Computed properties of Ba4MgAl (P4/mmm)

This crystal was built from Ba4MgIn (P4/mmm) by replacing In by Al.

How was it computed?
The geometry is from r2SCAN (our DFT code, 500 eV cutoff) under symmetry constraints. Values from the hybrid HSE06 (our DFT code) and PBEsol (our DFT code) follow a separate relaxation.

Computing times, on virtual CPUs of a shared AMD EPYC server
Method | k-points | One run
r2SCAN (our DFT code) | 9×9×3 | 43 s on 1 CPU
PBEsol (our DFT code) | 9×9×3 | 27 s on 1 CPU
LAK (VASP) | 9×9×3 | not given
SCAN+rVV10 (VASP) | 9×9×3 | not given
HISS (our DFT code) | 7×7×3 | 44 s on 4 CPUs
HSE06 (our DFT code) | 7×7×3 | 40 s on 4 CPUs
One run is the wall time to compute the 6-atom cell from scratch, at fixed geometry with those k-points, plus any analysis of its bands, orbitals and charges, which differs between methods.

HSE06 tends to make a metal's bands too wide and its moments too large, so a GGA is often nearer to measurement. The density of states is a broadened average over interpolated bands, and can be 20% or more from the value at the Fermi level itself.

Where are the atoms?
The crystal is tetragonal (P4/mmm). Its primitive cell in POSCAR format:
Ba4MgAl
1.0
4.2882 0 0
0 4.2882 0
0 0 15.6368
Mg Al Ba
1 1 4
Direct
0 0 0
0.5 0.5 0.5
0 0 0.3781
0 0 0.6219
0.5 0.5 0.138
0.5 0.5 0.862

What is known of its stability?
At 0 K, r2SCAN finds no imaginary vibration at the zone centre, though the machine-learned potential SevenNet-0 finds it unstable, with imaginary vibration in a supercell of 24 atoms (down to 50i cm⁻¹).

What does the calculation predict?
Formation energy (eV/atom): r2SCAN gives −0.081, HSE06 gives −0.074, PBEsol gives −0.068
Volume per atom (Å³): r2SCAN gives 47.92, HSE06 gives 48.01, PBEsol gives 43.77
Bulk modulus (GPa): HSE06 gives 13, PBEsol gives 14
Density of states at E_F (states/eV per atom): r2SCAN gives 0.78, HSE06 gives 0.67, PBEsol gives 0.90
Shear modulus (GPa): HSE06 gives 10, PBEsol gives 10

It has no band gap in r2SCAN, and the states at the Fermi level are mainly Ba d, Ba s and Al p. It has none in HISS or HSE06 either. Local-orbital WC in the program SIESTA has no result, as it relaxes the parent to another structure. Local-orbital optB88-vdW in the program CP2K has no result, as it failed a test of convergence.